Relaxed structures: MoPt3Pd3

The outermost plane of Pd on both faces of a (0001) film of MoPt3Pd3 was replaced by Ni, Cu or Au. The film has 28 atoms in its cell. They relaxed, at the in-plane lattice that an earlier step gave it.

A (0001) film of MoPt3Pd3, about 9 Å thick (on the ordered crystal's own axes), relaxed in PBEsol:
28
Lattice="7.2953 0 0 -3.6477 6.3179 0 0 0 19.7223" pbc="T T F"
Pd 5.675 0.329 6.442
Pd 1.095 1.239 6.442
Pd 4.173 4.75 6.442
Pt -1.048 3.02 6.505
Pt 1.556 3.9 6.505
Pt -0.508 5.715 6.505
Mo 3.648 2.106 6.735
Pd -0.507 1.513 8.715
Mo 0 4.212 8.711
Pd 2.591 5.122 8.715
Pd -2.084 6.001 8.715
Pt 4.186 0.601 8.782
Pt 2.075 2.392 8.782
Pt 4.682 3.325 8.782
Pt -1.034 2.993 10.94
Pt 1.573 3.925 10.94
Pt -0.538 5.717 10.94
Pd 5.731 0.317 11.007
Pd 1.057 1.196 11.007
Mo 3.648 2.106 11.012
Pd 4.155 4.805 11.007
Mo 0 4.212 12.987
Pt 4.156 0.602 13.217
Pt 2.092 2.418 13.217
Pt 4.696 3.298 13.217
Pd -0.525 1.568 13.281
Pd 2.553 5.079 13.281
Pd -2.028 5.989 13.281

A (0001) film of MoPt3Pd3, about 9 Å thick (on the ordered crystal's own axes), relaxed in r2SCAN:
28
Lattice="7.2953 0 0 -3.6477 6.3179 0 0 0 19.7223" pbc="T T F"
Pd 5.677 0.332 6.382
Pd 1.096 1.235 6.382
Pd 4.17 4.751 6.382
Pt -1.053 3.024 6.459
Pt 1.555 3.894 6.459
Pt -0.502 5.718 6.459
Mo 3.648 2.106 6.726
Pd -0.502 1.514 8.695
Mo 0 4.212 8.69
Pd 2.587 5.126 8.695
Pd -2.085 5.995 8.695
Pt 4.187 0.602 8.774
Pt 2.075 2.391 8.774
Pt 4.68 3.325 8.774
Pt -1.033 2.993 10.948
Pt 1.572 3.927 10.948
Pt -0.54 5.716 10.948
Pd 5.733 0.322 11.027
Pd 1.061 1.192 11.027
Mo 3.648 2.106 11.032
Pd 4.15 4.803 11.027
Mo 0 4.212 12.996
Pt 4.15 0.6 13.263
Pd -0.522 1.567 13.341
Pt 2.092 2.424 13.263
Pt 4.701 3.294 13.263
Pd 2.552 5.083 13.341
Pd -2.03 5.986 13.341

A (0001) film of MoPt3Pd3, about 9 Å thick (on the ordered crystal's own axes), with Ni for the outermost Pd, relaxed in PBEsol:
28
Lattice="7.2953 0 0 -3.6477 6.3179 0 0 0 19.8404" pbc="T T F"
Pt -1.049 2.994 6.58
Pt 1.579 3.912 6.58
Pt -0.53 5.729 6.58
Ni 5.557 0.358 6.692
Ni 1.179 1.327 6.692
Ni 4.207 4.633 6.692
Mo 3.648 2.106 6.807
Pd -0.508 1.494 8.748
Pd 2.608 5.131 8.748
Pd -2.1 6.011 8.748
Mo 0 4.212 8.76
Pt 4.186 0.592 8.852
Pt 2.068 2.397 8.852
Pt 4.69 3.329 8.852
Pt -1.042 2.989 10.988
Pt 1.58 3.921 10.988
Pt -0.538 5.726 10.988
Pd 5.747 0.307 11.092
Pd 1.04 1.187 11.092
Mo 3.648 2.106 11.08
Pd 4.156 4.824 11.092
Mo 0 4.212 13.033
Ni -0.559 1.685 13.148
Ni 2.468 4.991 13.148
Ni -1.909 5.96 13.148
Pt 4.178 0.589 13.261
Pt 2.069 2.406 13.261
Pt 4.697 3.324 13.261

A (0001) film of MoPt3Pd3, about 9 Å thick (on the ordered crystal's own axes), with Ni for the outermost Pd, relaxed in r2SCAN:
28
Lattice="7.2953 0 0 -3.6477 6.3179 0 0 0 19.8404" pbc="T T F"
Pt -1.039 2.984 6.529
Pt 1.583 3.927 6.529
Pt -0.544 5.726 6.529
Ni 5.532 0.37 6.654
Ni 1.202 1.342 6.654
Ni 4.209 4.606 6.654
Mo 3.648 2.106 6.793
Pd -0.504 1.493 8.729
Mo 0 4.212 8.736
Pd 2.606 5.135 8.729
Pd -2.102 6.008 8.729
Pt 4.184 0.591 8.843
Pt 2.068 2.399 8.843
Pt 4.691 3.328 8.843
Pt -1.043 2.99 10.997
Pt 1.58 3.919 10.997
Pt -0.536 5.727 10.997
Pd 5.75 0.31 11.111
Pd 1.041 1.183 11.111
Mo 3.648 2.106 11.104
Pd 4.152 4.825 11.111
Mo 0 4.212 13.047
Ni -0.562 1.712 13.187
Ni 2.446 4.976 13.187
Ni -1.884 5.948 13.187
Pt 4.192 0.592 13.312
Pt 2.065 2.391 13.312
Pt 4.686 3.334 13.312

A (0001) film of MoPt3Pd3, about 9 Å thick (on the ordered crystal's own axes), with Cu for the outermost Pd, relaxed in PBEsol:
28
Lattice="7.2953 0 0 -3.6477 6.3179 0 0 0 19.8404" pbc="T T F"
Cu 5.729 0.261 6.641
Cu 1.009 1.226 6.641
Pt -1.124 3.042 6.588
Pt 1.575 3.823 6.588
Cu 4.205 4.831 6.641
Pt -0.451 5.77 6.588
Mo 3.648 2.106 6.823
Pt 4.205 0.595 8.848
Pd -0.522 1.504 8.756
Pt 2.061 2.379 8.848
Pt 4.678 3.344 8.848
Mo 0 4.212 8.765
Pd 2.606 5.114 8.756
Pd -2.084 6.018 8.756
Pt -1.03 2.974 10.992
Pt 1.587 3.939 10.992
Pt -0.557 5.723 10.992
Pd 5.732 0.3 11.084
Pd 1.042 1.204 11.084
Mo 3.648 2.106 11.075
Pd 4.17 4.814 11.084
Mo 0 4.212 13.017
Cu -0.557 1.487 13.199
Cu 2.638 5.092 13.199
Cu -2.081 6.057 13.199
Pt 4.098 0.548 13.252
Pt 2.073 2.495 13.252
Pt 4.772 3.275 13.252

A (0001) film of MoPt3Pd3, about 9 Å thick (on the ordered crystal's own axes), with Cu for the outermost Pd, relaxed in r2SCAN:
28
Lattice="7.2953 0 0 -3.6477 6.3179 0 0 0 19.8404" pbc="T T F"
Pt -1.135 3.041 6.542
Pt 1.582 3.815 6.542
Pt -0.447 5.781 6.542
Cu 5.742 0.252 6.601
Cu 0.995 1.219 6.601
Cu 4.206 4.847 6.601
Mo 3.648 2.106 6.809
Pd -0.521 1.505 8.738
Mo 0 4.212 8.746
Pd 2.605 5.114 8.738
Pd -2.084 6.016 8.738
Pt 4.203 0.594 8.839
Pt 2.06 2.381 8.839
Pt 4.68 3.343 8.839
Pt -1.032 2.975 11.002
Pt 1.587 3.937 11.002
Pt -0.555 5.724 11.002
Pd 5.731 0.301 11.102
Pd 1.043 1.204 11.102
Mo 3.648 2.106 11.094
Pd 4.169 4.813 11.102
Mo 0 4.212 13.031
Cu -0.559 1.471 13.239
Cu 2.653 5.099 13.239
Cu -2.094 6.066 13.239
Pt 4.095 0.537 13.298
Pt 2.066 2.503 13.298
Pt 4.783 3.277 13.298

A (0001) film of MoPt3Pd3, about 9 Å thick (on the ordered crystal's own axes), with Au for the outermost Pd, relaxed in PBEsol:
28
Lattice="7.2953 0 0 -3.6477 6.3179 0 0 0 19.8404" pbc="T T F"
Au 5.709 0.305 6.334
Au 1.057 1.221 6.334
Au 4.177 4.792 6.334
Pt -1.075 3.034 6.57
Pt 1.557 3.87 6.57
Pt -0.482 5.732 6.57
Mo 3.648 2.106 6.797
Pt 4.197 0.602 8.845
Pd -0.508 1.511 8.77
Pt 2.07 2.382 8.845
Pt 4.675 3.334 8.845
Mo 0 4.212 8.772
Pd 2.593 5.123 8.77
Pd -2.085 6.002 8.77
Pt -1.028 2.984 10.995
Pt 1.577 3.936 10.995
Pt -0.55 5.716 10.995
Pd 5.733 0.316 11.07
Pd 1.055 1.195 11.07
Mo 3.648 2.106 11.068
Pd 4.155 4.807 11.07
Mo 0 4.212 13.044
Pt 4.13 0.586 13.271
Pt 2.09 2.448 13.271
Pt 4.723 3.284 13.271
Au -0.529 1.526 13.506
Au 2.59 5.097 13.506
Au -2.062 6.013 13.506

A (0001) film of MoPt3Pd3, about 9 Å thick (on the ordered crystal's own axes), with Au for the outermost Pd, relaxed in r2SCAN:
28
Lattice="7.2953 0 0 -3.6477 6.3179 0 0 0 19.8404" pbc="T T F"
Au 5.709 0.305 6.24
Au 1.058 1.222 6.24
Au 4.177 4.791 6.24
Pt -1.08 3.032 6.53
Pt 1.562 3.867 6.53
Pt -0.482 5.737 6.53
Mo 3.648 2.106 6.783
Pt 4.197 0.603 8.837
Pd -0.503 1.51 8.752
Pt 2.071 2.382 8.837
Pt 4.675 3.334 8.837
Mo 0 4.212 8.756
Pd 2.591 5.127 8.752
Pd -2.088 5.998 8.752
Pt -1.027 2.984 11.003
Pt 1.577 3.936 11.003
Pt -0.55 5.715 11.003
Pd 5.736 0.32 11.089
Pd 1.057 1.191 11.089
Mo 3.648 2.106 11.085
Pd 4.151 4.808 11.089
Mo 0 4.212 13.057
Pt 4.13 0.581 13.311
Pt 2.086 2.451 13.311
Pt 4.727 3.286 13.311
Au -0.529 1.527 13.6
Au 2.59 5.096 13.6
Au -2.061 6.013 13.6
